Relaxed structures: Ge6SiC5

In Ge6SiC5, every Ge atom was replaced by Sn or Pb. Each began in the structure of Ge6SiC5, and the atoms and the lattice relaxed within its symmetry.

Sn6SiC5 (Cm), unstable to distortion according to a learned potential, relaxed in PBEsol:
{"group": "Cm", "cell": {"a": 14.46, "b": 3.206, "c": 10.402, "beta": 115.47}, "sites": [["C", "2a", 0.1568, 0, 0.938], ["C", "2a", 0.1592, 0.5, 0.8576], ["C", "2a", 0.2508, 0, 0.5222], ["C", "2a", 0.2627, 0, 0.6536], ["C", "2a", 0.3281, 0.5, 0.2821], ["Si", "2a", 0.0209, 0, 0.9348], ["Sn", "2a", 0.0122, 0.5, 0.1427], ["Sn", "2a", 0.2183, 0.5, 0.3678], ["Sn", "2a", 0.2961, 0.5, 0.8111], ["Sn", "2a", 0.3028, 0, 0.1354], ["Sn", "2a", 0.4926, 0.5, 0.4239], ["Sn", "2a", 0.4996, 0, 0.6809]]}

Pb6SiC5 (Cm), unstable to distortion according to a learned potential, relaxed in PBEsol:
{"group": "Cm", "cell": {"a": 15.431, "b": 3.158, "c": 11.238, "beta": 114.74}, "sites": [["C", "2a", 0.1466, 0, 0.9226], ["C", "2a", 0.1523, 0.5, 0.8592], ["C", "2a", 0.2612, 0, 0.6516], ["C", "2a", 0.2728, 0, 0.5457], ["C", "2a", 0.3302, 0.5, 0.2856], ["Pb", "2a", 0.014, 0.5, 0.1439], ["Pb", "2a", 0.2238, 0.5, 0.3743], ["Pb", "2a", 0.2921, 0.5, 0.8188], ["Pb", "2a", 0.2998, 0, 0.1261], ["Pb", "2a", 0.4903, 0.5, 0.4139], ["Pb", "2a", 0.492, 0, 0.6797], ["Si", "2a", 0.025, 0, 0.9286]]}
